W3Ni (Pm-3m)

W3Ni was modelled from Fe3Pt (Pm-3m) by replacing Pt by Ni, then replacing Fe by W.

We optimised the atoms and lattice with plane-wave PBEsol in VASP, keeping the symmetry. For comparison we relaxed it with the machine-learned potential PET-OMat-S and r2SCAN (VASP).

Computing times, on virtual CPUs of a shared server
Method | k-points | One run
PBEsol (VASP) | 10×10×10 | 44 s on 1 CPU
r2SCAN (VASP) | 10×10×10 | 3.1 min on 1 CPU
PET-OMat-S | n/a | under 1 s on 1 CPU
One run is the wall time to compute the 4-atom cell from scratch, at fixed geometry with those k-points, plus any analysis of its bands, orbitals and charges, which differs between methods.

The density of states is a broadened average over interpolated bands, and can be 20% or more from the value at the Fermi level itself. The properties listed below are for a state with no moment on Ni. The Fermi velocity is from interpolated bands, which at times puts it 10 to 20% too low.

The crystal is cubic, Pm-3m (No. 221), with a = 3.864 Å. Its sites are W 3c (0, 1/2, 1/2); Ni 1a (0, 0, 0).

Formation energy (eV/atom): PBEsol gives 0.173, PET-OMat-S gives 0.184, r2SCAN gives 0.231
Volume per atom (Å³): PBEsol gives 14.42, PET-OMat-S gives 14.88, r2SCAN gives 14.43
Bulk modulus (GPa): PBEsol gives 297, PET-OMat-S gives 282
Density of states at E_F (states/eV per atom): PBEsol gives 0.77, r2SCAN gives 0.72
Shear modulus (GPa): PBEsol gives 90, PET-OMat-S gives 63
Debye temperature from elasticity (K): PBEsol gives 312, PET-OMat-S gives 263
Highest phonon at Γ (cm⁻¹): PBEsol gives 227, PET-OMat-S gives 223
Mean Fermi velocity (10⁵ m/s): PBEsol gives 5.4, r2SCAN gives 5.6

It has no band gap in PBEsol, and the states at the Fermi level are mainly W d and Ni d. The force field EAM disagrees on the bulk modulus, giving 155 GPa.

At 0 K, PBEsol finds no imaginary vibration at the zone centre. In PBEsol it is unstable against its elements.